ZnAl2SnBi4 (I-42m)

ZnAl2SnBi4 was built from ZnIn2SnAs4 (I-42m) by replacing In by Al, then replacing As by Bi.

Method
Structure relaxed by r2SCAN in our DFT code. Relaxed separately: PBEsol (our DFT code) and the machine-learned potential PET-OMAD-S.

Computing times, on virtual CPUs of a shared AMD EPYC server
Method | k-points | One run
r2SCAN (our DFT code) | 9×9×9 | 3.1 min on 1 CPU
PBEsol (our DFT code) | 9×9×9 | 1.7 min on 1 CPU
TASK (VASP) | 9×9×9 | not given
r2SCAN+SOC (our DFT code) | 9×9×9 | 2.2 min on 4 CPUs
HSE06 (our DFT code) | 9×9×9 | 76 s on 16 CPUs
PET-OMAD-S | n/a | under 1 s on 1 CPU
One run is the wall time to compute the 8-atom cell from scratch, at fixed geometry with those k-points, plus any analysis of its bands, orbitals and charges, which differs between methods.

The density of states is a broadened average over interpolated bands, and can be 20% or more from the value at the Fermi level itself.

Structure
The crystal is tetragonal (I-42m). Its primitive cell in fractional coordinates:
a, b, c = 7.906, 7.906, 7.906 Å; α, β, γ = 131.93°, 131.93°, 70.33°
Zn 0 0 0
Bi 0.8926 0.3646 0
Bi 0.6354 0.6354 0.528
Bi 0.3646 0.8926 0
Bi 0.1074 0.1074 0.472
Al 0.25 0.75 0.5
Al 0.75 0.25 0.5
Sn 0.5 0.5 0

Stability
At 0 K, r2SCAN finds no imaginary vibration at the zone centre. In r2SCAN it is unstable against its elements.

Properties
Formation energy (eV/atom): r2SCAN gives 0.026, PBEsol gives 0.112, PET-OMAD-S gives 0.111
Volume per atom (Å³): r2SCAN gives 33.50, PBEsol gives 33.09, PET-OMAD-S gives 33.03
Bulk modulus (GPa): PBEsol gives 41, PET-OMAD-S gives 39
Density of states at E_F (states/eV per atom): r2SCAN gives 0.03, PBEsol gives 0.07
Shear modulus (GPa): PBEsol gives 19, PET-OMAD-S gives 18
Debye temperature from elasticity (K): PBEsol gives 174, PET-OMAD-S gives 168
Highest phonon at Γ (cm⁻¹): r2SCAN gives 290, PBEsol gives 284, PET-OMAD-S gives 275

It has no band gap in r2SCAN, and the states at the Fermi level are mainly Bi p. It has none in HSE06 either.